Relaxed structures: Ru2Co2CuAl5

Films of Ru2Co2CuAl5 with (110) faces were cut to different thicknesses. Each has the bulk's composition, and bare surfaces. Indices refer to the conventional cell of the ordered crystal (P4/mmm). The in-plane lattice was held at the bulk's, and all atoms relaxed.

Ru2Co2CuAl5 (P4/mmm), relaxed in PBEsol:
{"group": "P4/mmm", "cell": {"a": 2.956, "c": 14.215}, "sites": [["Al", "1b", 0, 0, 0.5], ["Al", "2g", 0, 0, 0.1053], ["Al", "2g", 0, 0, 0.3053], ["Co", "2h", 0.5, 0.5, 0.4042], ["Cu", "1c", 0.5, 0.5, 0], ["Ru", "2h", 0.5, 0.5, 0.2015]]}

The (110) surface of Ru2Co2CuAl5 (P4/mmm), 4.2 Å film, spin-polarized, relaxed in PBEsol:
20
Lattice="14.2153 0 0 0 4.1798 0 0 0 15.0899" pbc="T T F"
Cu 0 0 6.414
Al 7.108 2.09 6.438
Ru 2.871 0 6.486
Ru 11.344 0 6.486
Al 1.493 2.09 6.485
Al 4.326 2.09 6.485
Al 9.889 2.09 6.485
Al 12.722 2.09 6.485
Co 5.76 0 6.643
Co 8.455 0 6.643
Co 5.76 2.09 8.447
Co 8.455 2.09 8.447
Al 1.493 0 8.605
Al 4.326 0 8.605
Al 9.889 0 8.605
Al 12.722 0 8.605
Ru 2.871 2.09 8.603
Ru 11.344 2.09 8.603
Al 7.108 0 8.652
Cu 0 2.09 8.676

The (110) surface of Ru2Co2CuAl5 (P4/mmm), 4.2 Å film, spin-polarized, relaxed in r2SCAN (doubtful):
20
Lattice="14.2425 0 0 0 4.1848 0 0 0 15.0899" pbc="T T F"
Cu 0 0 6.352
Ru 2.789 0 6.46
Ru 11.454 0 6.46
Al 1.428 2.092 6.502
Al 4.183 2.092 6.483
Al 7.121 2.092 6.459
Al 10.06 2.092 6.483
Al 12.814 2.092 6.502
Co 5.686 0 6.639
Co 8.556 0 6.639
Co 5.686 2.092 8.451
Co 8.556 2.092 8.451
Al 1.428 0 8.588
Al 4.183 0 8.607
Al 7.121 0 8.631
Al 10.06 0 8.607
Al 12.814 0 8.588
Ru 2.789 2.092 8.63
Ru 11.454 2.092 8.63
Cu 0 2.092 8.738

The (110) surface of Ru2Co2CuAl5 (P4/mmm), 6.3 Å film, relaxed in PBEsol:
30
Lattice="14.2153 0 0 0 4.1798 0 0 0 17.1798" pbc="T T F"
Cu 0 0 6.416
Al 1.473 2.09 6.388
Al 12.742 2.09 6.388
Ru 2.869 0 6.489
Ru 11.347 0 6.489
Al 4.344 2.09 6.527
Al 9.872 2.09 6.527
Al 7.108 2.09 6.555
Co 5.729 0 6.674
Co 8.487 0 6.674
Al 1.471 0 8.59
Al 4.291 0 8.59
Al 7.108 0 8.59
Al 9.925 0 8.59
Al 12.744 0 8.59
Cu 0 2.09 8.59
Ru 2.796 2.09 8.59
Co 5.72 2.09 8.59
Co 8.495 2.09 8.59
Ru 11.42 2.09 8.59
Co 5.729 0 10.506
Co 8.487 0 10.506
Al 7.108 2.09 10.625
Ru 2.869 0 10.691
Ru 11.347 0 10.691
Al 4.344 2.09 10.653
Al 9.872 2.09 10.653
Cu 0 0 10.764
Al 1.473 2.09 10.792
Al 12.742 2.09 10.792

The (110) surface of Ru2Co2CuAl5 (P4/mmm), 6.3 Å film, relaxed in r2SCAN:
30
Lattice="14.2425 0 0 0 4.1848 0 0 0 17.1798" pbc="T T F"
Cu 0 0 6.421
Al 1.472 2.092 6.398
Al 12.77 2.092 6.398
Ru 2.873 0 6.475
Ru 11.369 0 6.475
Al 4.351 2.092 6.533
Al 9.891 2.092 6.533
Al 7.121 2.092 6.567
Co 5.737 0 6.677
Co 8.505 0 6.677
Al 1.486 0 8.59
Al 4.292 0 8.59
Al 7.121 0 8.59
Al 9.95 0 8.59
Al 12.757 0 8.59
Cu 0 2.092 8.59
Ru 2.808 2.092 8.59
Co 5.731 2.092 8.59
Co 8.511 2.092 8.59
Ru 11.435 2.092 8.59
Co 5.737 0 10.503
Co 8.505 0 10.503
Al 4.351 2.092 10.647
Al 7.121 2.092 10.612
Al 9.891 2.092 10.647
Ru 2.873 0 10.705
Ru 11.369 0 10.705
Cu 0 0 10.758
Al 1.472 2.092 10.782
Al 12.77 2.092 10.782

The (110) surface of Ru2Co2CuAl5 (P4/mmm), 8.4 Å film, relaxed in PBEsol:
40
Lattice="14.2153 0 0 0 4.1798 0 0 0 19.2697" pbc="T T F"
Cu 0 0 6.335
Al 1.477 2.09 6.374
Al 12.738 2.09 6.374
Ru 2.886 0 6.456
Ru 11.329 0 6.456
Al 4.371 2.09 6.529
Al 9.845 2.09 6.529
Al 7.108 2.09 6.592
Co 5.747 0 6.715
Co 8.468 0 6.715
Al 1.472 0 8.487
Al 12.743 0 8.487
Al 4.289 0 8.603
Al 9.927 0 8.603
Ru 2.796 2.09 8.596
Ru 11.419 2.09 8.596
Al 7.108 0 8.653
Cu 0 2.09 8.652
Co 5.713 2.09 8.65
Co 8.502 2.09 8.65
Cu 0 0 10.618
Co 5.713 0 10.619
Co 8.502 0 10.619
Al 7.108 2.09 10.617
Ru 2.796 0 10.674
Ru 11.419 0 10.674
Al 4.289 2.09 10.667
Al 9.927 2.09 10.667
Al 1.472 2.09 10.783
Al 12.743 2.09 10.783
Co 5.747 2.09 12.554
Co 8.468 2.09 12.554
Al 4.371 0 12.741
Al 7.108 0 12.678
Al 9.845 0 12.741
Ru 2.886 2.09 12.814
Ru 11.329 2.09 12.814
Al 1.477 0 12.895
Al 12.738 0 12.895
Cu 0 2.09 12.935
